Relaxed structures: Pt3NiGe2Si2

In Pt3NiGe2Si2, every Ge atom was replaced by Ti or V. Each began in the structure of Pt3NiGe2Si2, and the atoms and the lattice relaxed within its symmetry.

Pt3NiGe2Si2 (Pm), relaxed in PBE (VASP):
{"group": "Pm", "cell": {"a": 5.589, "b": 3.63, "c": 6.049, "beta": 90.52}, "sites": [["Ge", "1b", 0.304, 0.5, 0.9053], ["Ge", "1b", 0.8298, 0.5, 0.5986], ["Ni", "1a", 0.9992, 0, 0.81], ["Pt", "1a", 0.5016, 0, 0.693], ["Pt", "1b", 0.5012, 0.5, 0.3022], ["Pt", "1b", 0.9964, 0.5, 0.1907], ["Si", "1a", 0.1779, 0, 0.4231], ["Si", "1a", 0.6898, 0, 0.0771]]}
